In7AlP8 (Pmm2)

In7AlP8 was built from In7AlSb8 (Pmm2; itself made from InSb by substitution) by replacing Sb by P.

Method
PBEsol: plane-wave DFT (VASP), gave the structure
HSE06: hybrid DFT (VASP), at the PBEsol geometry
PET-MAD-S 1.6: machine-learned potential, relaxed for itself

Computing times, on virtual CPUs of a shared Intel Xeon server
Method | k-points | One run
PBEsol (VASP) | 6×6×3 | not given
OFR2 (VASP) | 6×6×3 | not given
r2SCAN (GPAW) | 6×6×3 | 8 min on 8 CPUs
HSE06 (VASP) | 6×6×4 | not given
PET-MAD-S 1.6 | n/a | under 1 s on 1 CPU
One run is the wall time to compute the 16-atom cell from scratch, at fixed geometry with those k-points, plus any analysis of its bands, orbitals and charges, which differs between methods. HSE06 (VASP) takes its exact exchange from every second k-point along each axis.

An atom moved by 1.1 Å as the cell relaxed, so its bonds may not be those that it was built with. A machine-learned potential finds that this structure, once disturbed, distorts and gains at least 95 meV per atom. The formation energy's elemental references include orthorhombic P. HSE06 tends to make a metal's bands too wide and its moments too large, so a GGA is often nearer to measurement. The density of states is a broadened average over interpolated bands, and can be 20% or more from the value at the Fermi level itself.

Structure
The crystal is orthorhombic (Pmm2). Its primitive cell in POSCAR format:
In7AlP8
1.0
0 5.0932 0
0 0 5.1848
12.4315 0 0
Al In P
1 7 8
Direct
0.5 0.5 0.4783
0 0 0.0692
0.5 0.5 0.2401
0 0 0.3174
0 0 0.5714
0.5 0.5 0.7239
0 0 0.8179
0.5 0.5 0.9884
0 0.5 0.9829
0.5 0 0.1738
0 0.5 0.333
0.5 0 0.4539
0 0.5 0.5104
0.5 0 0.639
0 0.5 0.8042
0.5 0 0.8964

Stability
At 0 K, PET-MAD-S 1.6 finds it unstable, with imaginary vibration at the zone centre (down to 31i cm⁻¹). In PBEsol it is unstable against its elements.

Properties
Formation energy (eV/atom): PBEsol gives 0.057, PET-MAD-S 1.6 gives 0.028
Volume per atom (Å³): PBEsol gives 20.52, PET-MAD-S 1.6 gives 21.13
Density of states within 0.4 eV of E_F (states/eV per atom): PBEsol gives 0.34, HSE06 gives 0.26

It has no band gap in PBEsol, and the states at the Fermi level are mainly P p and In s. It has none in HSE06 either. r2SCAN in the program VASP has no result, as its relaxation didn't settle in 14 steps.